Crystal record: Bi3SbS6 (Cm)

This crystal was derived from Sb2Te3 (C2/m) by replacing Te by S, then replacing 75% of the Sb by Bi in an ordered pattern.

We optimised the atoms and lattice with plane-wave r2SCAN+D3(BJ) in VASP, keeping the symmetry. We then ran the hybrid HSE06@PBE (GPAW) on the result. For comparison we relaxed it with rev-vdW-DF2 (VASP).

Computing times, on virtual CPUs of a shared Intel Xeon server
Method | k-points | One run
r2SCAN+D3(BJ) (VASP) | 6×6×3 | not given
r2SCAN+D3(BJ) (GPAW) | 6×6×3 | 20 min on 8 CPUs
rev-vdW-DF2 (VASP) | 6×6×3 | not given
GLLB-SC (GPAW) | 6×6×3 | 3.6 min on 4 CPUs
HSE06@PBE (GPAW) | 4×4×2 | 7.5 min on 6 CPUs
One run is the wall time to compute the 10-atom cell from scratch, at fixed geometry with those k-points, plus any analysis of its bands, orbitals and charges, which differs between methods.

Spin-orbit coupling is left out of the properties listed below, though the crystal holds Bi. The formation energy's elemental references include the S8 molecule.

Property | r2SCAN+D3(BJ) | HSE06@PBE | rev-vdW-DF2
Band gap (eV) | 1.15 | 1.50 | 0.58
Formation energy (eV/atom) | −0.391 | n/a | −0.390
Volume per atom (Å³) | 25.79 | n/a | 25.30
Harmonic-mean electron mass (m_e) | 0.282 | n/a | 0.218

In r2SCAN+D3(BJ) the gap is nearly direct; the valence edge is mainly S p. The machine-learned potential PET-OMAD-S+D3(BJ) disagrees on the volume per atom, giving 22.57 Å³.

A sample of this composition has been made, with a cell that fits Pnma (Kun et al., 2019).

At 0 K, the machine-learned potential PET-OMAD-S+D3(BJ) finds no imaginary vibration in a supercell of 20 atoms.

data_Bi3SbS6
_symmetry_space_group_name_H-M 'Cm'
_symmetry_Int_Tables_number 8
_cell_length_a 14.466
_cell_length_b 3.877
_cell_length_c 9.229
_cell_angle_alpha 90
_cell_angle_beta 94.88
_cell_angle_gamma 90
loop_
_atom_site_label
_atom_site_fract_x
_atom_site_fract_y
_atom_site_fract_z
Bi1 0.0124 0 0.7908
Bi2 0.98 0 0.2025
Sb1 0.7595 0 0.8087
Bi3 0.2364 0 0.2013
S1 0.168 0 0.6618
S2 0.8362 0 0.3536
S3 0.5702 0 0.3447
S4 0.4361 0 0.6387
S5 0.355 0 0.0049
S6 0.6463 0 0.993